Computed properties of Cd2BeS2Se (P3m1)

This crystal was derived from Cd2HgS2Se (P3m1; itself made from CdS by substitution) by replacing Hg by Be.

How was it computed?
Structure relaxed by PBE in the program GPAW. Also run on that structure: G0W0@PBE (ABINIT). Relaxed separately: the machine-learned potential PET-OMAD-S.

Computing times, on virtual CPUs of a shared server
Method | k-points | One run
PBE (GPAW) | 7×7×3 | 69 s on 2 CPUs
mBJ (VASP) | 7×7×3 | not given
G0W0@PBE (ABINIT) | 3×3×1 | not given
PET-OMAD-S | n/a | under 1 s on 1 CPU
One run is the wall time to compute the 6-atom cell from scratch, at fixed geometry with those k-points, plus any analysis of its bands, orbitals and charges, which differs between methods.

The G0W0@PBE gap is rough, as its k-mesh is coarse. The formation energy's elemental references include the S8 molecule.

Where are the atoms?
The crystal is trigonal (P3m1). Its primitive cell in extended XYZ format, in Å:
6
Lattice="1.992 -3.4503 0 -3.9841 0 0 0 0 -10.0478" pbc="T T T"
S 0 0 -2.824
S -1.992 -1.15 -5.475
Se 0 -2.3 -9.118
Cd 0 0 -0.302
Cd 0 -2.3 -6.5
Be -1.992 -1.15 -3.413

Be has 4 S at 2.06 to 2.37 Å.

What does the calculation predict?
Method | Band gap (eV) | Formation energy (eV/atom) | Volume per atom (Å³) | Bulk modulus (GPa)
PBE | 0.91 | −0.622 | 23.02 | 56
G0W0@PBE | 1.65 | n/a | n/a | n/a
PET-OMAD-S | n/a | −0.617 | 22.07 | n/a

In PBE the gap is direct; the valence edge is mainly Se p; the conduction edge is mainly Cd s and S s. mBJ in the program VASP disagrees on the band gap, giving 2.10 eV.

What is known of its stability?
At 0 K, PBE finds no imaginary vibration at the zone centre, though PET-OMAD-S finds a vibration that is very soft or unstable.